Relaxed structures: Cu2ZnGeTe4

In Cu2ZnGeTe4, one Te atom in 16 was replaced by Si or Sn. All runs used one cell of 32 atoms, in which the atoms and the lattice relaxed.

Si substituting for Te in Cu2ZnGeTe4 (I-4), 1 in 16, relaxed in r2SCAN:
32
Lattice="5.9654 -5.9856 -0.0284 -5.9664 -5.9867 0.0312 0.0595 5.9889 -11.947" pbc="T T T"
Zn 3.004 -3.026 -11.955
Te -1.468 -4.567 -10.498
Te 1.546 -1.434 -10.455
Te -4.437 -1.449 -10.448
Te -1.412 1.421 -10.449
Ge 0.045 -3.019 -8.964
Cu -2.935 -0.008 -8.946
Cu 3.05 -0.006 -8.946
Ge 0.078 2.989 -8.903
Te 1.577 -4.527 -7.444
Te -1.498 -1.511 -7.431
Te 4.485 -1.483 -7.417
Te 1.691 1.497 -7.368
Cu 2.987 -2.979 -6.008
Zn 0.073 -0.016 -5.945
Zn -0.112 -5.812 -5.801
Cu -2.802 -3.028 -5.812
Te 1.498 -7.57 -4.527
Te 4.484 -4.433 -4.531
Si -1.456 -4.337 -4.483
Te 1.548 -1.558 -4.462
Ge -2.82 -5.811 -3.112
Cu -0.118 -3.029 -3.102
Cu 0.021 -8.976 -2.979
Ge 2.975 -5.996 -3.035
Te 1.35 -4.519 -1.56
Te -1.455 -7.467 -1.518
Te -4.523 -4.546 -1.489
Te -1.458 -1.523 -1.49
Zn 2.942 -2.98 -0.083
Cu -0.007 -6.017 -0.009
Cu -0.011 -0.017 -0.022

Si substituting for Te in Cu2ZnGeTe4 (I-4), 1 in 16, relaxed in PBEsol:
32
Lattice="5.9242 -5.9335 -0.0232 -5.9235 -5.9328 0.0299 0.0522 5.9398 -11.863" pbc="T T T"
Te -1.469 -4.543 -10.43
Te -4.407 -1.424 -10.38
Te 1.537 -1.403 -10.383
Te -1.424 1.396 -10.387
Ge 0.041 -2.995 -8.896
Cu -2.921 -0.009 -8.885
Cu 3.027 -0.005 -8.88
Ge 0.065 2.958 -8.835
Te 1.583 -4.496 -7.376
Te -1.508 -1.483 -7.371
Te 4.441 -1.447 -7.345
Te 1.69 1.477 -7.309
Cu 2.966 -2.946 -5.962
Zn 0.072 -0.015 -5.9
Cu -2.801 -2.986 -5.79
Zn -0.1 -5.749 -5.747
Te 1.47 -7.517 -4.5
Te 4.458 -4.376 -4.504
Si -1.439 -4.251 -4.462
Te 1.53 -1.558 -4.427
Ge -2.792 -5.745 -3.102
Cu -0.092 -3 -3.061
Cu 0.016 -8.898 -2.956
Ge 2.956 -5.946 -3.009
Te -1.437 -7.407 -1.506
Te -4.51 -4.504 -1.483
Te 1.328 -4.477 -1.531
Te -1.432 -1.528 -1.475
Zn 2.924 -2.96 -0.078
Zn 2.917 -8.938 -0.008
Cu -0.012 -5.97 -0.004
Cu -0.011 -0.025 -0.024

Sn substituting for Te in Cu2ZnGeTe4 (I-4), 1 in 16, relaxed in r2SCAN:
32
Lattice="5.9923 -6.011 -0.0326 -6.0079 -6.0267 0.0438 0.0833 6.0299 -12.0407" pbc="T T T"
Zn 2.999 -3.052 -12.048
Cu 6.037 -0.008 -12.042
Te -1.401 1.423 -10.587
Te -1.485 -4.604 -10.528
Te -4.465 -1.477 -10.507
Te 1.561 -1.453 -10.527
Cu -2.922 0.001 -9.074
Ge 0.053 -3.038 -9.036
Cu 3.07 -0.022 -9.005
Ge 0.07 2.978 -9.003
Te 1.657 -4.523 -7.551
Te -1.468 -1.458 -7.529
Te 4.535 -1.499 -7.493
Te 1.696 1.502 -7.447
Cu 3.03 -2.982 -6.053
Zn 0.035 -5.935 -5.988
Cu -2.977 -2.853 -6.044
Zn 0.09 0.004 -5.976
Te 4.506 -4.456 -4.569
Sn -1.408 -4.262 -4.575
Te 1.486 -7.615 -4.506
Te 1.57 -1.561 -4.505
Ge 2.997 -6.013 -3.051
Cu -0.013 -9.053 -2.973
Ge -2.897 -5.903 -3.03
Cu 0.052 -2.873 -2.935
Te -1.499 -7.564 -1.484
Te 1.36 -4.574 -1.535
Te -4.605 -4.602 -1.448
Te -1.501 -1.515 -1.448
Cu -0.021 -6.098 -0.013
Zn 2.943 -3.026 -0.038

Sn substituting for Te in Cu2ZnGeTe4 (I-4), 1 in 16, relaxed in PBEsol:
32
Lattice="5.953 -5.9665 -0.0319 -5.9688 -5.9824 0.0496 0.0887 5.9919 -11.9369" pbc="T T T"
Zn 2.971 -3.033 -11.941
Cu 5.996 -0.018 -11.94
Te -1.395 1.404 -10.505
Te -1.487 -4.589 -10.448
Te -4.425 -1.449 -10.412
Te 1.565 -1.424 -10.437
Ge 0.052 -3.018 -8.956
Cu -2.895 0.008 -8.997
Cu 3.057 -0.021 -8.928
Ge 0.074 2.96 -8.912
Te 1.672 -4.495 -7.474
Te -1.463 -1.423 -7.453
Te 4.5 -1.459 -7.409
Te 1.719 1.485 -7.372
Cu 3.017 -2.949 -6.007
Cu -2.96 -2.807 -5.995
Zn 0.061 -5.882 -5.92
Zn 0.101 0.017 -5.923
Te 1.463 -7.575 -4.456
Te 4.489 -4.398 -4.543
Sn -1.387 -4.194 -4.537
Te 1.562 -1.558 -4.473
Ge 2.982 -5.96 -3.026
Ge -2.873 -5.852 -3.009
Cu -0.017 -8.989 -2.937
Cu 0.075 -2.834 -2.893
Te -1.486 -7.521 -1.465
Te 1.323 -4.544 -1.514
Te -4.599 -4.576 -1.43
Te -1.491 -1.525 -1.429
Cu -0.027 -6.066 -0.007
Zn 2.91 -3.011 -0.041
